Cu10AlZn3Ga2 (Amm2)

Cu10AlZn3Ga2 was built from Cu5Zn2Ga (I4/mmm) by replacing 25% of the Zn by Al in an ordered pattern.

How was it computed?
Structure relaxed by PBEsol in the program VASP. Relaxed separately: the machine-learned potential PET-OMAD-S.

Computing times, on virtual CPUs of a shared AMD EPYC server
Method | k-points | One run
PBEsol (VASP) | 8×8×8 | 3.7 min on 16 CPUs
r2SCAN (VASP) | 8×8×8 | 11 min on 16 CPUs
PET-OMAD-S | n/a | under 1 s on 1 CPU
One run is the wall time to compute the 16-atom cell from scratch, at fixed geometry with those k-points, plus any analysis of its bands, orbitals and charges, which differs between methods.

The density of states is a broadened average over interpolated bands, and can be 20% or more from the value at the Fermi level itself. The k-mesh alone changes the proportions of a cell here by 6.0%, so axial ratios and single lattice constants are uncertain by about that much.

Where are the atoms?
The crystal is orthorhombic (Amm2). Its primitive cell in fractional coordinates:
a, b, c = 5.396, 5.394, 7.266 Å; α, β, γ = 68.21°, 90°, 90°
Cu 0 0.9998 0.0004
Cu 0.5 0.5001 0.9999
Cu 0.7502 0.3741 0.7519
Cu 0.2498 0.874 0.7519
Cu 0.2505 0.6259 0.2482
Cu 0.7495 0.1259 0.2482
Cu 0.2498 0.3741 0.7519
Cu 0.7502 0.874 0.7519
Cu 0.7495 0.6259 0.2482
Cu 0.2505 0.1259 0.2482
Al 0.5 0.7478 0.5045
Zn 0 0.2478 0.5044
Zn 0.5 0.2521 0.4957
Zn 0 0.7525 0.4951
Ga 0.5 0.0002 0.9997
Ga 0 0.5 0

What does the calculation predict?
Method | Formation energy (eV/atom) | Volume per atom (Å³) | Bulk modulus (GPa) | Density of states within 0.4 eV of E_F (states/eV per atom)
PBEsol | −0.122 | 12.27 | n/a | 0.26
PET-OMAD-S | −0.130 | 12.24 | 128 | n/a

It has no band gap in PBEsol.

What is known of its stability?
At 0 K, PET-OMAD-S finds no imaginary vibration in a supercell of 64 atoms.